Relaxed structures: SnSiO4

The amount of F in strained SnSiO4 was varied, by putting it in place of one O atom (next to 1 Si) in cells of 24, 12 and 6 atoms. In each cell the atoms and the lattice normal to the strained plane relaxed.

F substituting for O (next to 1 Si) in SnSiO4 (Cmmm), under +0.8% of biaxial strain in the (001) plane ({001} on the underlying tetragonal axes), 6.25% F, relaxed in PBEsol (VASP):
{"group": "Imm2", "cell": {"a": 6.487, "b": 11.909, "c": 6.329}, "sites": [["F", "2b", 0, 0.5, 0.76], ["O", "2a", 0, 0, 0.2197], ["O", "2a", 0, 0, 0.7806], ["O", "2b", 0, 0.5, 0.2187], ["O", "4d", 0, 0.2463, 0.2246], ["O", "4d", 0, 0.2501, 0.7802], ["O", "8e", 0.1761, 0.376, 0.4989], ["O", "8e", 0.1765, 0.1237, 0.5014], ["Si", "2a", 0, 0, 0.5003], ["Si", "2b", 0, 0.5, 0.4834], ["Si", "4d", 0, 0.2494, 0.5024], ["Sn", "4d", 0, 0.1241, 0.999], ["Sn", "4d", 0, 0.3712, 0.0119]]}

F substituting for O (next to 1 Si) in SnSiO4 (Cmmm), under +0.8% of biaxial strain in the (001) plane ({001} on the underlying tetragonal axes), 12.5% F, relaxed in PBEsol (VASP):
12
Lattice="-0.0494 -4.3889 3.1143 4.3698 0.1413 3.0899 -0.2739 4.6712 3.5428" pbc="T T T"
O 0.961 0.947 1.791
O 2.809 1.601 3.28
Sn -0.138 0.189 3.42
O 1.215 -1.263 3.701
Si 2.183 2.35 4.707
F 3.314 -1.024 4.888
O 0.633 1.454 4.898
Si 1.763 -1.961 5.101
O 2.773 1.583 6.058
O 1.185 -1.152 6.465
Sn -0.19 0.462 6.578
O 3.059 -0.574 8.005

F substituting for O (next to 1 Si) in SnSiO4 (Cmmm), under +0.8% of biaxial strain in the (001) plane ({001} on the underlying tetragonal axes), 25% F, relaxed in PBEsol (VASP):
6
Lattice="0.0001 0 -2.9772 0.1123 -4.53 0 -4.5314 -0.0001 0.0001" pbc="T T T"
O -3.108 -3.747 -1.503
Si -2.232 -2.331 -1.502
F -1.362 -0.887 -1.503
Sn -4.28 -4.45 -0.015
O -1.243 -2.889 -0.015
O -3.158 -1.681 -0.015
